Crystal record: CoNi4Ru3 (Cmm2)

CoNi4Ru3 was modelled from CoNi4Cu3 (Cmm2; itself made from Cu by substitution) by replacing Cu by Ru.

How was it computed?
We optimised the atoms and lattice with plane-wave PBEsol in VASP, keeping the symmetry. We then ran r2SCAN (VASP) on the result. For comparison we relaxed it with the machine-learned potential PET-OMat-S.

Computing times, on virtual CPUs of a shared Intel Xeon server
Method | k-points | One run
PBEsol (VASP) | 9×9×8 | not given
r2SCAN (VASP) | 9×9×8 | not given
PET-OMat-S | n/a | under 1 s on 1 CPU
PBEsol+DMFT (w2dynamics) | 10×10×8 | 17 min on 16 CPUs
One run is the wall time to compute the 8-atom cell from scratch, at fixed geometry with those k-points, plus any analysis of its bands, orbitals and charges, which differs between methods. DMFT's k-points and times are for primitive cells, which can have fewer atoms, and one run covers its bands and all the iterations of its loop.

The density of states is a broadened average over interpolated bands, and can be 20% or more from the value at the Fermi level itself. The spins were started parallel, and another order may lie lower.

Where are the atoms?
The crystal is orthorhombic, Cmm2 (No. 35), with a = 5.110 Å, b = 7.166 Å, c = 5.044 Å. Its sites are Co 2a (0, 0, 0.254); Ni 4c (1/4, 1/4, 0.006), 2b (0, 1/2, 0.236), 2a (0, 0, 0.758); Ru 2b (0, 1/2, 0.748), 4c (1/4, 1/4, 0.497).

What does the calculation predict?
Property | PBEsol | PET-OMat-S | r2SCAN
Formation energy (eV/atom) | 0.103 | 0.109 | n/a
Spin moment per atom (μB) | 0.17 | n/a | 0.49
Volume per atom (Å³) | 11.54 | 11.96 | n/a
Bulk modulus (GPa) | n/a | 211 | n/a
Density of states at E_F (states/eV per atom) | 1.30 | n/a | 1.15

It has no band gap in PBEsol, and the states at the Fermi level are mainly Ni d and Ru d. Dynamical mean-field theory (PBEsol+DMFT in w2dynamics; U = 7.3 eV and J = 0.88 eV on Co d; U = 8.5 eV and J = 0.93 eV on Ni d; U = 4.7 eV and J = 0.62 eV on Ru d) describes the paramagnet at 600 K. Such results depend on U and J. The paramagnet is a Fermi liquid. It has a mass enhancement of 1.6 and no large unscreened d moment.

What is known of its stability?
At 0 K, PET-OMat-S finds no imaginary vibration in a supercell of 64 atoms. In PBEsol it is unstable against its elements.